Relaxed structures: Zr2Si

Biaxial strain was applied to Zr2Si in the (001) plane. Positive strain is tensile. The atoms and the rest of the lattice relaxed, so that the only stress is the imposed one.

Zr2Si (I4/mcm), +1.5% biaxial strain in the (001) plane, relaxed in PBEsol (VASP):
{"group": "I4/mcm", "cell": {"a": 6.658, "c": 5.215}, "sites": [["Si", "4a", 0, 0, 0.25], ["Zr", "8h", 0.1578, 0.3422, 0]]}

Zr2Si (I4/mcm), +3% biaxial strain in the (001) plane, relaxed in PBEsol (VASP):
{"group": "I4/mcm", "cell": {"a": 6.756, "c": 5.171}, "sites": [["Si", "4a", 0, 0, 0.25], ["Zr", "8h", 0.158, 0.342, 0]]}

Zr2Si (I4/mcm), +4.5% biaxial strain in the (001) plane, relaxed in PBEsol (VASP):
{"group": "I4/mcm", "cell": {"a": 6.855, "c": 5.132}, "sites": [["Si", "4a", 0, 0, 0.25], ["Zr", "8h", 0.158, 0.342, 0]]}

Zr2Si (I4/mcm), +4.5% biaxial strain in the (001) plane, other dimensions held, relaxed in PBEsol (VASP):
{"group": "I4/mcm", "cell": {"a": 6.855, "c": 5.264}, "sites": [["Si", "4a", 0, 0, 0.25], ["Zr", "8h", 0.1583, 0.3417, 0]]}
